Relaxed structures: Co2Pt2NiAl

A uniaxial stress strained Co2Pt2NiAl along [001]. Positive strain is tensile. Indices refer to the conventional cell of the ordered crystal (C2/m). The atoms and the rest of the lattice relaxed, so that the only stress is the imposed one.

Co2Pt2NiAl (C2/m), -3% uniaxial strain along [001], spin-polarized, relaxed in PBEsol (VASP):
{"group": "C2/m", "cell": {"a": 8.221, "b": 3.751, "c": 5.059, "beta": 108.72}, "sites": [["Al", "2c", 0, 0, 0.5], ["Co", "4i", 0.1748, 0.5, 0.3341], ["Ni", "2a", 0, 0, 0], ["Pt", "4i", 0.1571, 0.5, 0.8218]]}

Co2Pt2NiAl (C2/m), -1.5% uniaxial strain along [001], spin-polarized, relaxed in PBEsol (VASP):
{"group": "C2/m", "cell": {"a": 8.229, "b": 3.72, "c": 5.137, "beta": 108.97}, "sites": [["Al", "2c", 0, 0, 0.5], ["Co", "4i", 0.1742, 0.5, 0.3341], ["Ni", "2a", 0, 0, 0], ["Pt", "4i", 0.1575, 0.5, 0.8214]]}

Co2Pt2NiAl (C2/m), +1.5% uniaxial strain along [001], spin-polarized, relaxed in PBEsol (VASP):
{"group": "C2/m", "cell": {"a": 8.252, "b": 3.659, "c": 5.294, "beta": 109.53}, "sites": [["Al", "2c", 0, 0, 0.5], ["Co", "4i", 0.1733, 0.5, 0.3349], ["Ni", "2a", 0, 0, 0], ["Pt", "4i", 0.158, 0.5, 0.8207]]}

Co2Pt2NiAl (C2/m), +3% uniaxial strain along [001], spin-polarized, relaxed in PBEsol (VASP):
{"group": "C2/m", "cell": {"a": 8.265, "b": 3.627, "c": 5.372, "beta": 109.8}, "sites": [["Al", "2c", 0, 0, 0.5], ["Co", "4i", 0.173, 0.5, 0.3356], ["Ni", "2a", 0, 0, 0], ["Pt", "4i", 0.1582, 0.5, 0.8202]]}

Co2Pt2NiAl (C2/m), +3% uniaxial strain along [001], other dimensions held, spin-polarized, relaxed in PBEsol (VASP):
{"group": "C2/m", "cell": {"a": 8.268, "b": 3.69, "c": 5.372, "beta": 109.78}, "sites": [["Al", "2c", 0, 0, 0.5], ["Co", "4i", 0.1735, 0.5, 0.3351], ["Ni", "2a", 0, 0, 0], ["Pt", "4i", 0.1583, 0.5, 0.8204]]}
